Relaxed structures: Ga2Al2PSb3

The P and Sb atoms of Ga2Al2PSb3 were arranged in different patterns on the sites that they share. All patterns used one cell of 16 atoms with 8 of these sites, and the atoms and the lattice relaxed.

Ga2Al2PSb3 (P1), relaxed in HSE06 (VASP):
16
Lattice="-3.996 -2.989 -5.3414 -6.6683 2.9891 0.0061 2.6727 5.9792 -5.3485" pbc="T T T"
Sb -5.326 5.232 -9.348
Al -0.796 3.619 -8.62
P -2.659 2.234 -8.016
Al -4.523 3.619 -7.412
Sb -6.661 2.243 -6.678
Sb 0.007 5.233 -6.685
Ga -2.007 0.863 -6.144
Ga -2.007 6.842 -6.144
Sb -3.996 -0.734 -5.341
Sb -3.996 5.245 -5.342
Ga -5.985 0.863 -4.54
Ga 0.683 3.852 -4.547
Sb -1.33 2.243 -4.006
Al -3.468 3.619 -3.272
P -5.332 2.234 -2.668
Al -0.528 0.629 -2.07

Ga2Al2PSb3 (P1), relaxed in PBEsol (VASP):
16
Lattice="-3.9785 -2.9845 -5.3256 -6.6475 2.9845 0.0125 2.6713 5.9742 -5.3427" pbc="T T T"
Sb -5.296 5.229 -9.331
Al -0.788 3.614 -8.604
P -2.642 2.223 -7.997
Al -4.497 3.613 -7.394
Sb -6.636 2.241 -6.652
Sb 0.013 5.228 -6.667
Ga -1.993 0.866 -6.133
Ga -1.991 6.838 -6.135
Sb -3.978 -0.721 -5.327
Sb -3.977 5.251 -5.329
Ga -5.963 0.865 -4.521
Ga 0.686 3.852 -4.536
Sb -1.318 2.242 -4.003
Al -3.458 3.612 -3.263
P -5.312 2.221 -2.657
Al -0.52 0.626 -2.066

Ga2Al2PSb3 (P1), relaxed in r2SCAN (VASP):
16
Lattice="-3.9947 -2.9915 -5.3434 -6.6696 2.9917 0.0087 2.6765 5.9871 -5.3556" pbc="T T T"
Sb -5.321 5.24 -9.356
Al -0.795 3.623 -8.627
P -2.656 2.235 -8.022
Al -4.518 3.621 -7.418
Sb -6.661 2.246 -6.677
Sb 0.009 5.239 -6.688
Ga -2.002 6.853 -6.151
Ga -2.003 0.868 -6.149
Sb -3.993 -0.729 -5.345
Sb -3.993 5.256 -5.347
Ga 0.687 3.857 -4.55
Ga -5.984 0.864 -4.54
Sb -1.328 2.247 -4.011
Al -3.471 3.621 -3.274
P -5.332 2.233 -2.668
Al -0.525 0.627 -2.073

Ga2Al2PSb3 (P1), P1 order with 50% unlike pairs, relaxed in HSE06 (VASP):
16
Lattice="-3.9967 -2.9904 -5.3401 -6.6689 2.9876 0.0074 2.6753 5.9792 -5.3474" pbc="T T T"
P -5.32 5.23 -9.354
Al -0.52 3.616 -8.748
Sb -2.658 2.244 -8.013
Al -4.69 3.856 -7.491
Sb -6.668 2.24 -6.661
Sb 0.003 5.231 -6.669
Ga -1.984 0.859 -5.876
Ga -1.982 6.838 -5.876
Sb -3.997 -0.751 -5.339
Sb -3.995 5.228 -5.339
Ga -6.111 0.633 -4.598
Ga 0.559 3.624 -4.605
P -1.325 2.241 -4.014
Al -3.194 3.616 -3.4
Sb -5.332 2.243 -2.666
Al -0.695 0.867 -2.151

Ga2Al2PSb3 (P1), P1 order with 50% unlike pairs, relaxed in PBEsol (VASP):
16
Lattice="-3.9785 -2.9841 -5.3261 -6.6479 2.984 0.0128 2.6718 5.9733 -5.3435" pbc="T T T"
P -5.29 5.227 -9.345
Al -0.506 3.613 -8.736
Sb -2.642 2.237 -7.997
Al -4.671 3.856 -7.48
Sb -6.645 2.24 -6.635
Sb 0.004 5.227 -6.65
Ga -1.972 0.864 -5.862
Ga -1.971 6.835 -5.864
Sb -3.978 -0.741 -5.327
Sb -3.977 5.23 -5.329
Ga -6.089 0.631 -4.582
Ga 0.561 3.618 -4.598
P -1.312 2.241 -4.016
Al -3.176 3.61 -3.395
Sb -5.313 2.234 -2.656
Al -0.694 0.869 -2.152

Ga2Al2PSb3 (P1), P1 order with 50% unlike pairs, relaxed in r2SCAN (VASP):
16
Lattice="-3.9952 -2.9929 -5.342 -6.6703 2.9905 0.01 2.6787 5.9867 -5.3539" pbc="T T T"
P -5.316 5.237 -9.363
Al -0.514 3.619 -8.757
Sb -2.655 2.244 -8.017
Al -4.689 3.864 -7.499
Sb -6.667 2.243 -6.66
Sb 0.005 5.237 -6.671
Ga -1.98 0.861 -5.879
Ga -1.979 6.846 -5.879
Sb -3.995 -0.748 -5.342
Sb -3.994 5.237 -5.343
Ga -6.111 0.634 -4.597
Ga 0.561 3.629 -4.608
P -1.322 2.245 -4.02
Al -3.191 3.617 -3.404
Sb -5.332 2.243 -2.664
Al -0.696 0.871 -2.156

Ga2Al2PSb3 (P1), P1 order with 42% unlike pairs, relaxed in PBEsol (VASP):
16
Lattice="-3.9768 -2.9845 -5.3236 -6.6526 2.9891 0.0159 2.674 5.9788 -5.3462" pbc="T T T"
Sb -5.283 5.302 -9.374
Al -0.701 3.879 -8.855
Sb -2.646 2.209 -7.977
Al -4.683 3.759 -7.339
Sb 0.026 5.255 -6.672
Sb -6.669 2.212 -6.62
Ga -2.022 6.74 -6
Ga -2.044 0.741 -5.808
P -3.956 -0.683 -5.371
Sb -3.993 5.198 -5.276
Ga -5.814 0.663 -4.705
Ga 0.525 3.593 -4.618
P -1.319 2.182 -3.965
Al -3.148 3.597 -3.358
Sb -5.309 2.261 -2.686
Al -0.628 0.959 -1.988

Ga2Al2PSb3 (P1), P1 order with 42% unlike pairs, relaxed in r2SCAN (VASP):
16
Lattice="-3.9929 -2.9928 -5.3389 -6.6752 2.9957 0.0136 2.6818 5.9934 -5.3582" pbc="T T T"
Sb -5.305 5.307 -9.395
Al -0.702 3.885 -8.879
Sb -2.66 2.222 -7.998
Al -4.699 3.768 -7.354
Sb 0.023 5.268 -6.696
Sb -6.686 2.214 -6.643
Ga -2.029 6.754 -6.016
Ga -2.05 0.739 -5.83
P -3.973 -0.693 -5.384
Sb -4.009 5.211 -5.291
Ga -5.84 0.663 -4.716
Ga 0.524 3.607 -4.628
P -1.331 2.192 -3.969
Al -3.164 3.608 -3.368
Sb -5.325 2.269 -2.693
Al -0.633 0.96 -1.996
